Orthorhombic CGe7 from first principles

This crystal was derived from SnGe7 (Pmm2; itself made from Ge by substitution) by replacing Sn by C.

Method
The geometry is from r2SCAN (our DFT code, 500 eV cutoff) under symmetry constraints. Values from PBEsol (our DFT code) and the machine-learned potential PET-OMat-S follow a separate relaxation.

Computing times, on virtual CPUs of a shared AMD EPYC server
Method | k-points | One run
r2SCAN (our DFT code) | 9×5×7 | 83 s on 1 CPU
PBEsol (our DFT code) | 9×5×7 | 49 s on 1 CPU
rSCAN (VASP) | 9×5×7 | not given
HSE06 (our DFT code) | 9×5×7 | 78 s on 8 CPUs
PET-OMat-S | n/a | under 1 s on 1 CPU
One run is the wall time to compute the 8-atom cell from scratch, at fixed geometry with those k-points, plus any analysis of its bands, orbitals and charges, which differs between methods.

The formation energy's elemental references include diamond-cubic C. The hardness isn't simulated, but is estimated as 0.151 times the shear modulus, by Teter's empirical rule. In tests on known covalent crystals, that was typically within 20% of the measured hardness, and at times 50% off. It leaves out the hardening of real samples by alloying, dopants and other defects.

Properties
Property | Method and value
Formation energy (eV/atom) | r2SCAN gives 0.266, PBEsol gives 0.262, PET-OMat-S gives 0.264
Volume per atom (Å³) | r2SCAN gives 19.74, PBEsol gives 19.66, PET-OMat-S gives 20.44
Bulk modulus (GPa) | PBEsol gives 81, PET-OMat-S gives 69
Vickers hardness estimate (GPa) | PBEsol gives 8.4, PET-OMat-S gives 7.4

It has no band gap in r2SCAN.

Stability
At 0 K, PBEsol finds no imaginary vibration at the zone centre. In r2SCAN it is unstable against its elements.

Structure
The crystal is orthorhombic (Pmm2). Its primitive cell in JSON:
{"lattice_angstrom": [[3.8151, 0.0, 0.0], [0.0, 7.6708, 0.0], [0.0, 0.0, 5.3965]], "species": ["Ge", "Ge", "Ge", "Ge", "Ge", "Ge", "Ge", "C"], "fractional": [[0.0, 0.0, 0.0026], [0.5, 0.0, 0.2758], [0.5, 0.7301, 0.4988], [0.0, 0.7152, 0.7725], [0.5, 0.5, 0.189], [0.5, 0.2699, 0.4988], [0.0, 0.2848, 0.7725], [0.0, 0.5, 0.99]]}